Relaxed structures: YB2

In YB2, one B atom in 16 was replaced by Al, P or Ga. All runs used one cell of 24 atoms, in which the atoms and the lattice relaxed.

Al substituting for B in YB2 (P6/mmm), 1 in 16, relaxed in r2SCAN (VASP):
{"group": "P-6m2", "cell": {"a": 6.714, "c": 7.818}, "sites": [["Al", "1a", 0, 0, 0], ["B", "1b", 0, 0, 0.5], ["B", "1e", "2/3", "1/3", 0], ["B", "1f", "2/3", "1/3", 0.5], ["B", "3j", 0.0087, 0.5043, 0], ["B", "3j", 0.1814, 0.3628, 0], ["B", "3k", 0.0036, 0.5018, 0.5], ["B", "3k", 0.1666, 0.3333, 0.5], ["Y", "2h", "1/3", "2/3", 0.254], ["Y", "6n", 0.3428, 0.1714, 0.2564]]}

Al substituting for B in YB2 (P6/mmm), 1 in 16, relaxed in PBEsol (VASP):
{"group": "P-6m2", "cell": {"a": 6.651, "c": 7.745}, "sites": [["Al", "1a", 0, 0, 0], ["B", "1b", 0, 0, 0.5], ["B", "1e", "2/3", "1/3", 0], ["B", "1f", "2/3", "1/3", 0.5], ["B", "3j", 0.0053, 0.5027, 0], ["B", "3j", 0.1824, 0.3648, 0], ["B", "3k", 0.0033, 0.5016, 0.5], ["B", "3k", 0.1665, 0.3329, 0.5], ["Y", "2h", "1/3", "2/3", 0.2545], ["Y", "6n", 0.343, 0.1715, 0.2571]]}

P substituting for B in YB2 (P6/mmm), 1 in 16, relaxed in r2SCAN (VASP):
{"group": "P-6m2", "cell": {"a": 6.615, "c": 7.827}, "sites": [["B", "1b", 0, 0, 0.5], ["B", "1e", "2/3", "1/3", 0], ["B", "1f", "2/3", "1/3", 0.5], ["B", "3j", 0.0008, 0.5004, 0], ["B", "3j", 0.1783, 0.3566, 0], ["B", "3k", 0.0004, 0.5002, 0.5], ["B", "3k", 0.1664, 0.3327, 0.5], ["P", "1a", 0, 0, 0], ["Y", "2h", "1/3", "2/3", 0.256], ["Y", "6n", 0.3376, 0.1688, 0.2559]]}

P substituting for B in YB2 (P6/mmm), 1 in 16, relaxed in PBEsol (VASP):
{"group": "P-6m2", "cell": {"a": 6.562, "c": 7.738}, "sites": [["B", "1b", 0, 0, 0.5], ["B", "1e", "2/3", "1/3", 0], ["B", "1f", "2/3", "1/3", 0.5], ["B", "3j", 0.0001, 0.5, 0], ["B", "3j", 0.1781, 0.3563, 0], ["B", "3k", 0.0004, 0.5002, 0.5], ["B", "3k", 0.1665, 0.333, 0.5], ["P", "1a", 0, 0, 0], ["Y", "2h", "1/3", "2/3", 0.2554], ["Y", "6n", 0.3374, 0.1687, 0.2556]]}

Ga substituting for B in YB2 (P6/mmm), 1 in 16, relaxed in r2SCAN (VASP):
{"group": "P-6m2", "cell": {"a": 6.707, "c": 7.799}, "sites": [["B", "1b", 0, 0, 0.5], ["B", "1e", "2/3", "1/3", 0], ["B", "1f", "2/3", "1/3", 0.5], ["B", "3j", 0.0094, 0.5047, 0], ["B", "3j", 0.1811, 0.3623, 0], ["B", "3k", 0.0018, 0.5009, 0.5], ["B", "3k", 0.166, 0.3321, 0.5], ["Ga", "1a", 0, 0, 0], ["Y", "2h", "1/3", "2/3", 0.2552], ["Y", "6n", 0.3413, 0.1706, 0.2551]]}

Ga substituting for B in YB2 (P6/mmm), 1 in 16, relaxed in PBEsol (VASP):
{"group": "P-6m2", "cell": {"a": 6.647, "c": 7.724}, "sites": [["B", "1b", 0, 0, 0.5], ["B", "1e", "2/3", "1/3", 0], ["B", "1f", "2/3", "1/3", 0.5], ["B", "3j", 0.0063, 0.5032, 0], ["B", "3j", 0.1816, 0.3632, 0], ["B", "3k", 0.002, 0.501, 0.5], ["B", "3k", 0.1661, 0.3323, 0.5], ["Ga", "1a", 0, 0, 0], ["Y", "2h", "1/3", "2/3", 0.2552], ["Y", "6n", 0.3414, 0.1707, 0.2557]]}
